Crystal record: Ta4Ru3Al (P4/mmm)

The starting structure is that of TaRu (P4/mmm), with 1/4 of the Ru replaced by Al in one ordered arrangement.

Our DFT code relaxed the cell in PBEsol, with our DFT code's soft PAW datasets, plane waves to 420 eV, Gaussian smearing of 0.1 eV. A copy was also relaxed with the hybrid HSE06 (our DFT code), the machine-learned potential PET-OMAD-S and r2SCAN (our DFT code).

Computing times, on virtual CPUs of a shared AMD EPYC server
Method | k-points | One run
PBEsol (our DFT code) | 12×12×3 | 32 s on 1 CPU
r2SCAN (our DFT code) | 12×12×3 | 54 s on 1 CPU
SCAN+rVV10 (VASP) | 12×12×3 | not given
HSE06 (our DFT code) | 10×10×3 | 55 s on 6 CPUs
HISS (our DFT code) | 10×10×3 | 53 s on 6 CPUs
PET-OMAD-S | n/a | under 1 s on 1 CPU
One run is the wall time to compute the 8-atom cell from scratch, at fixed geometry with those k-points, plus any analysis of its bands, orbitals and charges, which differs between methods.

HSE06 tends to make a metal's bands too wide and its moments too large, so a GGA is often nearer to measurement. The density of states is a broadened average over interpolated bands, and can be 20% or more from the value at the Fermi level itself.

Tetragonal, P4/mmm (No. 123), with a = 2.988 Å, c = 14.200 Å
Al 1b (0, 0, 1/2)
Ru 1a (0, 0, 0), 2g (0, 0, 0.2333)
Ta 2h (1/2, 1/2, 0.1202), 2h (1/2, 1/2, 0.3614)

Property | PBEsol | HSE06 | PET-OMAD-S | r2SCAN
Formation energy (eV/atom) | −0.234 | −0.398 | −0.266 | −0.292
Volume per atom (Å³) | 15.85 | 16.10 | 15.76 | 16.11
Bulk modulus (GPa) | 214 | n/a | 213 | n/a
Density of states at E_F (states/eV per atom) | 0.95 | 0.46 | n/a | 0.82
Shear modulus (GPa) | 70 | n/a | 82 | n/a
Debye temperature from elasticity (K) | 301 | n/a | 323 | n/a
Highest phonon at Γ (cm⁻¹) | 292 | n/a | 290 | n/a

It has no band gap in PBEsol, and the states at the Fermi level are mainly Ta d and Ru d. It has none in HSE06 or HISS either.

At 0 K, PBEsol finds an imaginary vibration in a supercell of 256 atoms, which may only come from too few k-points.